Ba2CaPbTi4O12 (I4mm)

Ba2CaPbTi4O12 was built from BaSrTi2O6 (P4mm; itself made from BaTiO3 by substitution) by replacing Sr by Pb, then replacing 50% of the Pb by Ca in an ordered pattern.

Method
Structure relaxed by PBEsol in the program Quantum ESPRESSO. Also run on that structure: the hybrid r2SCANh (VASP) and r2SCAN (VASP). Relaxed separately: the machine-learned potential SevenNet-0.

Computing times, on virtual CPUs of a shared server
Method | k-points | One run
PBEsol (Quantum ESPRESSO) | 4×4×4 | 2.5 min on 6 CPUs
r2SCAN (VASP) | 4×4×4 | not given
r2SCANh (VASP) | 2×2×2 | not given
SevenNet-0 | n/a | under 1 s on 1 CPU
One run is the wall time to compute the 20-atom cell from scratch, at fixed geometry with those k-points, plus any analysis of its bands, orbitals and charges, which differs between methods.

Spin-orbit coupling is left out of the properties listed below, though the crystal holds Pb.

Structure
Tetragonal, I4mm (No. 107), with a = 5.543 Å, c = 15.982 Å
O 8c (0.246, 0.246, 0.4902), 4b (0, 1/2, 0.3635), 8c (0.252, 0.252, 0.2316), 4b (0, 1/2, 0.1089)
Ti 4b (0, 1/2, 0.4798), 4b (0, 1/2, 0.2226)
Ca 2a (0, 0, 0.5949)
Pb 2a (0, 0, 0.1021)
Ba 2a (0, 0, 0.8532), 2a (0, 0, 0.3530)

Ti has 6 O at 1.82 to 2.25 Å.

Properties
Property | PBEsol | r2SCANh | SevenNet-0 | r2SCAN
Band gap (eV) | 1.78 | 3.02 | n/a | 2.21
Formation energy (eV/atom) | −3.010 | n/a | −2.931 | n/a
Volume per atom (Å³) | 12.28 | n/a | 13.17 | n/a

In PBEsol the gap is direct in this ordered cell; the valence edge is mainly O p; the conduction edge is mainly Ti d.

Stability
At 0 K, SevenNet-0 finds it unstable against strain.